Orthorhombic MoRhCuAl from first principles

This crystal was derived from MoPtCuAl (Pmmm; itself made from Pt2CuAl by substitution) by replacing Pt by Rh.

Method
VASP relaxed the cell in PBEsol, with PBE PAW potentials (Al, Cu, Mo_sv, Rh_pv), a 500 eV cutoff, Gaussian smearing of 0.1 eV.

Computing times, on virtual CPUs of a shared server
Method | k-points | One run
PBEsol (VASP) | 10×10×10 | 1.8 min on 1 CPU
One run is the wall time to compute the 4-atom cell from scratch, at fixed geometry with those k-points, plus any analysis of its bands, orbitals and charges, which differs between methods.

The density of states is a broadened average over interpolated bands, and can be 20% or more from the value at the Fermi level itself. The Fermi velocity is from interpolated bands, which at times puts it 10 to 20% too low.

Structure
Orthorhombic, Pmmm (No. 47), with a = 3.739 Å, b = 3.821 Å, c = 3.829 Å
Al 1a (0, 0, 0)
Cu 1d (1/2, 0, 1/2)
Mo 1f (1/2, 1/2, 0)
Rh 1g (0, 1/2, 1/2)

Properties
Formation energy (eV/atom): PBEsol gives −0.072
Volume per atom (Å³): PBEsol gives 13.68
Density of states at E_F (states/eV per atom): PBEsol gives 1.00
Mean Fermi velocity (10⁵ m/s): PBEsol gives 3.3

It has no band gap in PBEsol, and the states at the Fermi level are mainly Mo d and Rh d. The machine-learned potential SevenNet-0 has no result, as it relaxes the parent to another structure.